Computed properties of WMo2VTeO7 (Cm)

WMo2VTeO7 was built from WMo2VS8 (Cm; itself made from MoS2 by substitution) by replacing 87.5% of the S by O in an ordered pattern, then replacing S by Te.

We optimised the atoms and lattice with plane-wave PBE+D3(BJ), keeping the symmetry.

Computing times, on virtual CPUs of a shared Intel Xeon (Granite Rapids) server
Method | k-points | One run
PBE+D3(BJ) | 10×6×10 | 2.7 min on 4 CPUs
r2SCAN+rVV10 | 10×6×10 | 6.3 min on 2 CPUs
One run is the wall time to compute the 12-atom cell from scratch, at fixed geometry with those k-points, plus any analysis of its bands, orbitals and charges, which differs between methods.

The density of states is a broadened average over interpolated bands, and can be 20% or more from the value at the Fermi level itself.

The crystal is monoclinic (Cm). Its primitive cell in extended XYZ format, in Å:
12
Lattice="0 2.8533 0 -0.9736 0 4.8241 11.4845 1.4266 -0.0871" pbc="T T T"
O 4.054 1.427 1.712
O 6.464 2.853 3.004
O 1.66 1.427 1.224
O 3.578 2.853 4.083
O 6.767 1.427 0.58
O 1.179 2.853 3.602
O 9.075 1.427 1.137
Te 9.621 2.853 3.713
V 7.613 1.427 2.368
Mo 8.126 2.853 0.078
Mo 2.225 1.427 4.657
W 2.704 2.853 2.263

Method | Formation energy (eV/atom) | Volume per atom (Å³) | Density of states within 0.4 eV of E_F (states/eV per atom)
PBE+D3(BJ) | −1.679 | 13.15 | 0.17

It has no band gap in PBE+D3(BJ), and the states at the Fermi level are mainly V d and Mo d.